Computed properties of Cs2KInBrCl3 (Pm)

Cs2KInBrCl3 was built from Cs2KInBr4 (P2/m) by replacing 75% of the Br by Cl in an ordered pattern.

We optimised the atoms and lattice with plane-wave r2SCAN in our DFT code, keeping the symmetry. We then ran the hybrid HSE06 (VASP) on the result. For comparison we relaxed it with PBEsol (our DFT code).

Computing times, on virtual CPUs of a shared AMD EPYC server
Method | k-points | One run
r2SCAN (our DFT code) | 3×5×3 | 53 s on 1 CPU
PBEsol (our DFT code) | 3×5×3 | 29 s on 1 CPU
revTPSS (VASP) | 3×5×3 | not given
HSE06 (VASP) | 2×3×2 | not given
DSH+SOC (our DFT code) | 2×3×2 | 5.5 min on 2 CPUs
One run is the wall time to compute the 8-atom cell from scratch, at fixed geometry with those k-points, plus any analysis of its bands, orbitals and charges, which differs between methods. One run of DSH+SOC (our DFT code) leaves out the run for its permittivity.

The formation energy's elemental references include the Br2 molecule.

The crystal is monoclinic (Pm). Its primitive cell in POSCAR format:
Cs2KInBrCl3
1.0
8.2853 0 0.0207
0 4.7515 0
-2.7462 0 7.7781
K Br Cl In Cs
1 1 3 1 2
Direct
0.9911 0.5 0.4931
0.2485 0 0.7206
0.773 0 0.2777
0.2468 0.5 0.2724
0.7374 0.5 0.7229
0.4961 0 0.4965
0.9952 0 0.9975
0.5118 0.5 0.0195

At 0 K, r2SCAN finds a vibration that is very soft or unstable. Its r2SCAN energy of mixing from Cs2KInBr4 and Cs2KInCl4 in the P2/m structure is +3 meV/atom.

Band gap (eV): r2SCAN gives 3.49, HSE06 gives 4.04, PBEsol gives 3.04
Formation energy (eV/atom): r2SCAN gives −1.862, PBEsol gives −1.659
Volume per atom (Å³): r2SCAN gives 38.31, PBEsol gives 36.68
Harmonic-mean electron mass (m_e): r2SCAN gives 0.694, PBEsol gives 0.638
Long-wavelength refractive index: r2SCAN gives 1.68, PBEsol gives 1.75

In r2SCAN the gap is indirect; the valence edge is mainly In s and Cl p; the conduction edge is mainly In p. HLE16 in the program VASP disagrees on the harmonic-mean electron mass, giving 1.044 m_e. The hybrid DSH+SOC in our DFT code disagrees on the band gap, giving 5.44 eV.